Trigonal LiScSnPbO6 from first principles

This crystal was built from LiScPb2O6 (R3) by replacing 50% of the Pb by Sn in an ordered pattern.

r2SCAN: meta-GGA DFT (our DFT code), gave the structure
HSE06: hybrid DFT (VASP), at the r2SCAN geometry
PBEsol: plane-wave DFT (our DFT code), relaxed for itself

Computing times, on virtual CPUs of a shared AMD EPYC server
Method | k-points | One run
r2SCAN (our DFT code) | 6×6×6 | 64 s on 1 CPU
PBEsol (our DFT code) | 6×6×6 | 37 s on 1 CPU
r2SCAN+rVV10 (our DFT code) | 6×6×6 | 27 s on 1 CPU
MGGAC (VASP) | 6×6×6 | not given
HSE06 (VASP) | 3×3×3 | not given
M06-SX (VASP) | 3×3×3 | not given
One run is the wall time to compute the 10-atom cell from scratch, at fixed geometry with those k-points, plus any analysis of its bands, orbitals and charges, which differs between methods.

Spin-orbit coupling is left out of the properties listed below, though the crystal holds Pb.

data_LiScSnPbO6
_symmetry_space_group_name_H-M 'R3'
_symmetry_Int_Tables_number 146
_cell_length_a 5.376
_cell_length_b 5.376
_cell_length_c 14.465
_cell_angle_alpha 90
_cell_angle_beta 90
_cell_angle_gamma 120
loop_
_atom_site_label
_atom_site_fract_x
_atom_site_fract_y
_atom_site_fract_z
Li1 0 0 0.993
O1 0.3173 0.3583 0.2764
O2 0.0038 0.3014 0.1176
Sc1 0 0 0.5083
Sn1 0 0 0.2135
Pb1 0 0 0.7169

Li has 6 O at 2.08 to 2.42 Å; Sc has 6 O at 2.05 to 2.18 Å; Sn has 6 O at 2.04 to 2.12 Å.

At 0 K, r2SCAN finds no imaginary vibration at the zone centre. Its r2SCAN energy of mixing from LiScPb2O6 and LiScSn2O6 in the R3 structure is +4 meV/atom.

Property | r2SCAN | HSE06 | PBEsol
Band gap (eV) | 2.10 | 2.96 | 1.65
Formation energy (eV/atom) | −2.111 | n/a | −1.977
Volume per atom (Å³) | 12.07 | n/a | 12.06
Mean static permittivity | 15.7 | n/a | 16.7
Bulk modulus (GPa) | n/a | n/a | 119
Harmonic-mean electron mass (m_e) | 0.457 | n/a | 0.446

In r2SCAN the gap is indirect; the valence edge is mainly O p; the conduction edge is mainly O p and Pb s.